Computed properties of Cd2Cu3S3Se2 (R3m)

Cd2Cu3S3Se2 was built from Cd2Zn3S3Se2 (R3m; itself made from ZnS by substitution) by replacing Zn by Cu.

VASP relaxed the cell in PBEsol, with PBE PAW potentials (S, Cu, Se, Cd), a 500 eV cutoff, Gaussian smearing of 0.1 eV. A copy was also relaxed with the machine-learned potential MACE-MPA-0.

Computing times, on virtual CPUs of a shared server
Method | k-points | One run
PBEsol (VASP) | 9×9×9 | 3.8 min on 8 CPUs
MACE-MPA-0 | n/a | under 1 s on 1 CPU
One run is the wall time to compute the 10-atom cell from scratch, at fixed geometry with those k-points, plus any analysis of its bands, orbitals and charges, which differs between methods.

The density of states is a broadened average over interpolated bands, and can be 20% or more from the value at the Fermi level itself. The formation energy's elemental references include the S8 molecule.

The crystal is trigonal (R3m). Its primitive cell in fractional coordinates:
a, b, c = 3.881, 3.881, 16.275 Å; α, β, γ = 96.85°, 90°, 60°
S 0.9144 0.1712 0.2568
S 0.5074 0.9852 0.4779
S 0.7819 0.4362 0.6543
Cu 0.4609 0.0783 0.6174
Cu 0.7364 0.5272 0.7908
Cu 0.0051 0.9898 0.9847
Se 0.3239 0.3521 0.0282
Se 0.054 0.892 0.838
Cd 0.2699 0.4602 0.1903
Cd 0.8628 0.2744 0.4116

Formation energy (eV/atom): PBEsol gives −0.280, MACE-MPA-0 gives −0.313
Volume per atom (Å³): PBEsol gives 21.03, MACE-MPA-0 gives 22.42
Bulk modulus (GPa): MACE-MPA-0 gives 57
Density of states at E_F (states/eV per atom): PBEsol gives 0.58

It has no band gap in PBEsol, and the states at the Fermi level are mainly Cu d, Se p and S p.

At 0 K, MACE-MPA-0 finds no imaginary vibration in a supercell of 40 atoms.